Relaxed structures: Mn3IrPt11Ga

A second Ir atom was put on Pt sites at different distances from the first, in Ir-doped Mn3Pt12Ga. All runs used one cell of 16 atoms, in which the atoms and the lattice relaxed.

Mn3IrPt11Ga (P4mm), spin-polarized, relaxed in r2SCAN:
{"group": "P4mm", "cell": {"a": 3.892, "c": 15.672}, "sites": [["Ga", "1a", 0, 0, 0.4994], ["Ir", "1b", 0.5, 0.5, 0.2502], ["Mn", "1a", 0, 0, 0.0005], ["Mn", "1a", 0, 0, 0.2499], ["Mn", "1a", 0, 0, 0.7499], ["Pt", "1b", 0.5, 0.5, 0.0008], ["Pt", "1b", 0.5, 0.5, 0.4993], ["Pt", "1b", 0.5, 0.5, 0.7498], ["Pt", "2c", 0, 0.5, 0.1275], ["Pt", "2c", 0, 0.5, 0.3724], ["Pt", "2c", 0, 0.5, 0.6248], ["Pt", "2c", 0, 0.5, 0.8753]]}

Mn3IrPt11Ga (P4mm), spin-polarized, relaxed in PBEsol:
{"group": "P4mm", "cell": {"a": 3.859, "c": 15.551}, "sites": [["Ga", "1a", 0, 0, 0.4995], ["Ir", "1b", 0.5, 0.5, 0.2493], ["Mn", "1a", 0, 0, 0.0003], ["Mn", "1a", 0, 0, 0.2497], ["Mn", "1a", 0, 0, 0.7501], ["Pt", "1b", 0.5, 0.5, 0.0008], ["Pt", "1b", 0.5, 0.5, 0.4992], ["Pt", "1b", 0.5, 0.5, 0.7507], ["Pt", "2c", 0, 0.5, 0.127], ["Pt", "2c", 0, 0.5, 0.3712], ["Pt", "2c", 0, 0.5, 0.6262], ["Pt", "2c", 0, 0.5, 0.8757]]}

Mn3Ir2Pt10Ga (Pmm2), close pair, spin-polarized, relaxed in r2SCAN:
{"group": "Pmm2", "cell": {"a": 3.878, "b": 3.905, "c": 15.599}, "sites": [["Ga", "1a", 0, 0, 0.5044], ["Ir", "1c", 0.5, 0, 0.628], ["Ir", "1d", 0.5, 0.5, 0.747], ["Mn", "1a", 0, 0, 0.2508], ["Mn", "1a", 0, 0, 0.7478], ["Mn", "1a", 0, 0, 0.9987], ["Pt", "1b", 0, 0.5, 0.125], ["Pt", "1b", 0, 0.5, 0.3767], ["Pt", "1b", 0, 0.5, 0.6271], ["Pt", "1b", 0, 0.5, 0.8705], ["Pt", "1c", 0.5, 0, 0.1245], ["Pt", "1c", 0.5, 0, 0.3766], ["Pt", "1c", 0.5, 0, 0.8717], ["Pt", "1d", 0.5, 0.5, 0.2509], ["Pt", "1d", 0.5, 0.5, 0.5017], ["Pt", "1d", 0.5, 0.5, 0.9987]]}

Mn3Ir2Pt10Ga (Pmm2), close pair, spin-polarized, relaxed in PBEsol:
{"group": "Pmm2", "cell": {"a": 3.843, "b": 3.87, "c": 15.492}, "sites": [["Ga", "1a", 0, 0, 0.5031], ["Ir", "1c", 0.5, 0, 0.6306], ["Ir", "1d", 0.5, 0.5, 0.7484], ["Mn", "1a", 0, 0, 0.2504], ["Mn", "1a", 0, 0, 0.7474], ["Mn", "1a", 0, 0, 0.9989], ["Pt", "1b", 0, 0.5, 0.1244], ["Pt", "1b", 0, 0.5, 0.3751], ["Pt", "1b", 0, 0.5, 0.6283], ["Pt", "1b", 0, 0.5, 0.8713], ["Pt", "1c", 0.5, 0, 0.1243], ["Pt", "1c", 0.5, 0, 0.375], ["Pt", "1c", 0.5, 0, 0.8721], ["Pt", "1d", 0.5, 0.5, 0.2499], ["Pt", "1d", 0.5, 0.5, 0.5021], ["Pt", "1d", 0.5, 0.5, 0.9986]]}

Mn3Ir2Pt10Ga (P4mm), middle pair, spin-polarized, relaxed in r2SCAN:
{"group": "P4mm", "cell": {"a": 3.88, "c": 15.682}, "sites": [["Ga", "1a", 0, 0, 0.4994], ["Ir", "1b", 0.5, 0.5, 0.0003], ["Ir", "1b", 0.5, 0.5, 0.2499], ["Mn", "1a", 0, 0, 0.0008], ["Mn", "1a", 0, 0, 0.2491], ["Mn", "1a", 0, 0, 0.7505], ["Pt", "1b", 0.5, 0.5, 0.4992], ["Pt", "1b", 0.5, 0.5, 0.7506], ["Pt", "2c", 0, 0.5, 0.1249], ["Pt", "2c", 0, 0.5, 0.3722], ["Pt", "2c", 0, 0.5, 0.6251], ["Pt", "2c", 0, 0.5, 0.8779]]}

Mn3Ir2Pt10Ga (P4mm), middle pair, spin-polarized, relaxed in PBEsol:
{"group": "P4mm", "cell": {"a": 3.844, "c": 15.576}, "sites": [["Ga", "1a", 0, 0, 0.4994], ["Ir", "1b", 0.5, 0.5, 0.0005], ["Ir", "1b", 0.5, 0.5, 0.2488], ["Mn", "1a", 0, 0, 0.0007], ["Mn", "1a", 0, 0, 0.2489], ["Mn", "1a", 0, 0, 0.7505], ["Pt", "1b", 0.5, 0.5, 0.4992], ["Pt", "1b", 0.5, 0.5, 0.7516], ["Pt", "2c", 0, 0.5, 0.1245], ["Pt", "2c", 0, 0.5, 0.3709], ["Pt", "2c", 0, 0.5, 0.6266], ["Pt", "2c", 0, 0.5, 0.8781]]}

Mn3Ir2Pt10Ga (Pmm2), far pair, spin-polarized, relaxed in r2SCAN:
{"group": "Pmm2", "cell": {"a": 3.886, "b": 3.896, "c": 15.603}, "sites": [["Ga", "1a", 0, 0, 0.5004], ["Ir", "1c", 0.5, 0, 0.1249], ["Ir", "1d", 0.5, 0.5, 0.7504], ["Mn", "1a", 0, 0, 0.0011], ["Mn", "1a", 0, 0, 0.2483], ["Mn", "1a", 0, 0, 0.7506], ["Pt", "1b", 0, 0.5, 0.1248], ["Pt", "1b", 0, 0.5, 0.3733], ["Pt", "1b", 0, 0.5, 0.6274], ["Pt", "1b", 0, 0.5, 0.8743], ["Pt", "1c", 0.5, 0, 0.3739], ["Pt", "1c", 0.5, 0, 0.6278], ["Pt", "1c", 0.5, 0, 0.8734], ["Pt", "1d", 0.5, 0.5, 0.0016], ["Pt", "1d", 0.5, 0.5, 0.248], ["Pt", "1d", 0.5, 0.5, 0.4999]]}

Mn3Ir2Pt10Ga (Pmm2), far pair, spin-polarized, relaxed in PBEsol:
{"group": "Pmm2", "cell": {"a": 3.846, "b": 3.865, "c": 15.483}, "sites": [["Ga", "1a", 0, 0, 0.5002], ["Ir", "1c", 0.5, 0, 0.1243], ["Ir", "1d", 0.5, 0.5, 0.7514], ["Mn", "1a", 0, 0, 0.0022], ["Mn", "1a", 0, 0, 0.2472], ["Mn", "1a", 0, 0, 0.751], ["Pt", "1b", 0, 0.5, 0.1243], ["Pt", "1b", 0, 0.5, 0.3721], ["Pt", "1b", 0, 0.5, 0.6287], ["Pt", "1b", 0, 0.5, 0.8747], ["Pt", "1c", 0.5, 0, 0.3721], ["Pt", "1c", 0.5, 0, 0.6291], ["Pt", "1c", 0.5, 0, 0.8744], ["Pt", "1d", 0.5, 0.5, 0.0013], ["Pt", "1d", 0.5, 0.5, 0.2472], ["Pt", "1d", 0.5, 0.5, 0.4999]]}

Mn3Pt12Ga (P4/mmm), spin-polarized, relaxed in r2SCAN:
{"group": "P4/mmm", "cell": {"a": 3.912, "c": 15.609}, "sites": [["Ga", "1b", 0, 0, 0.5], ["Mn", "1a", 0, 0, 0], ["Mn", "2g", 0, 0, 0.2501], ["Pt", "1c", 0.5, 0.5, 0], ["Pt", "1d", 0.5, 0.5, 0.5], ["Pt", "2h", 0.5, 0.5, 0.2504], ["Pt", "4i", 0, 0.5, 0.125], ["Pt", "4i", 0, 0.5, 0.3753]]}
